Crystal record: V3S2 (R32)

V3S2 was built from Ni3S2 (R32) by replacing Ni by V.

Structure relaxed by PBE in the program VASP. Relaxed separately: the machine-learned potential PET-OMat-S.

Computing times, on virtual CPUs of a shared server
Method | k-points | One run
PBE (VASP) | 9×9×9 | 54 s on 1 CPU
TPSS (VASP) | 9×9×9 | 3.2 min on 2 CPUs
PET-OMat-S | n/a | under 1 s on 1 CPU
One run is the wall time to compute the 5-atom cell from scratch, at fixed geometry with those k-points, plus any analysis of its bands, orbitals and charges, which differs between methods.

The cell's proportions changed by 44% as it relaxed. The formation energy's elemental references include the S8 molecule. The plasma energy is the unscreened one, from the bands' slopes on the Fermi surface, which was sampled on a fine grid of its own, and not on the k-mesh. It is not the plasmon's energy, which is shifted by transitions between bands. Among metals that have been measured, Drude fits to optical data mostly come within 10% of such values for simple and noble metals. They are up to about 40% lower for transition metals and their compounds, and lower still for strongly correlated ones. The mean over directions is a root mean square, and can be far from the value in any one direction: here the values in the basal plane and along c differ by a factor of up to 1.5. The product ρλ of resistivity and mean free path follows from the Fermi surface alone, which was sampled on a fine grid of its own, and not on the k-mesh. It assumes one mean free path λ for all electrons, and gives neither ρ nor λ by itself. The smaller it is, the less resistivity a thin film's or wire's surfaces add. As a guide to real films it is rough: among metals that have been measured, fits to resistivity against thickness match it for some, and are larger for most, at times tenfold. The mean over directions is a harmonic one, and can be far from the value in any one direction: here the values in the basal plane and along c differ by a factor of up to 2.4.

data_V3S2
_symmetry_space_group_name_H-M 'R32'
_symmetry_Int_Tables_number 155
_cell_length_a 5.177
_cell_length_b 5.177
_cell_length_c 9.289
_cell_angle_alpha 90
_cell_angle_beta 90
_cell_angle_gamma 120
loop_
_atom_site_label
_atom_site_fract_x
_atom_site_fract_y
_atom_site_fract_z
S1 0 0 0.3287
V1 0 0.6643 0.5

Method | Formation energy (eV/atom) | Volume per atom (Å³) | Drude plasma energy (mean over directions), in eV | Resistivity times mean free path, ρλ (mean over directions), in 10⁻¹⁶ Ω m²
PBE | −0.482 | 14.37 | 2.39 | 14.0
PET-OMat-S | −0.467 | 14.38 | n/a | n/a

It has no band gap in PBE, and the states at the Fermi level are mainly V d.

At 0 K, PBE finds no imaginary vibration at the zone centre.